Relaxed structures: HfZrS4

A uniaxial stress strained HfZrS4 along [1-100]. Positive strain is tensile. The atoms and the rest of the lattice relaxed, so that the only stress is the imposed one.

HfZrS4 (P-3m1), -1.5% uniaxial strain along [1-100], relaxed in PBE+D3(BJ) (VASP):
{"group": "C2/m", "cell": {"a": 6.167, "b": 3.628, "c": 22.994, "beta": 90.33}, "sites": [["Hf", "4i", 0, 0, 0.3748], ["S", "4i", 0.1664, 0.5, 0.9395], ["S", "4i", 0.1664, 0.5, 0.1891], ["S", "4i", 0.1665, 0.5, 0.6885], ["S", "4i", 0.1665, 0.5, 0.4381], ["Zr", "4i", 0, 0, 0.1248]]}

HfZrS4 (P-3m1), -3% uniaxial strain along [1-100], relaxed in PBE+D3(BJ) (VASP):
{"group": "C2/m", "cell": {"a": 6.073, "b": 3.641, "c": 23.034, "beta": 90.78}, "sites": [["Hf", "4i", 0.0001, 0, 0.3748], ["S", "4i", 0.1664, 0.5, 0.9399], ["S", "4i", 0.1666, 0.5, 0.6888], ["S", "4i", 0.1667, 0.5, 0.1894], ["S", "4i", 0.1668, 0.5, 0.4384], ["Zr", "4i", 0.0001, 0, 0.1248]]}

HfZrS4 (P-3m1), -4.5% uniaxial strain along [1-100], relaxed in PBE+D3(BJ) (VASP):
{"group": "C2/m", "cell": {"a": 5.98, "b": 3.656, "c": 23.071, "beta": 91.32}, "sites": [["Hf", "4i", 0.0002, 0, 0.3748], ["S", "4i", 0.1667, 0.5, 0.9402], ["S", "4i", 0.1669, 0.5, 0.6891], ["S", "4i", 0.1671, 0.5, 0.1897], ["S", "4i", 0.1674, 0.5, 0.4387], ["Zr", "4i", 0.0002, 0, 0.1248]]}

HfZrS4 (P-3m1), -4.5% uniaxial strain along [1-100], other dimensions held, relaxed in PBE+D3(BJ) (VASP):
{"group": "C2/m", "cell": {"a": 5.979, "b": 3.615, "c": 22.943, "beta": 90.0}, "sites": [["Hf", "4i", 0.0001, 0, 0.3748], ["S", "4i", 0.1623, 0.5, 0.8096], ["S", "4i", 0.1625, 0.5, 0.0592], ["S", "4i", 0.1626, 0.5, 0.5606], ["S", "4i", 0.1628, 0.5, 0.3102], ["Zr", "4i", 0.0001, 0, 0.1248]]}
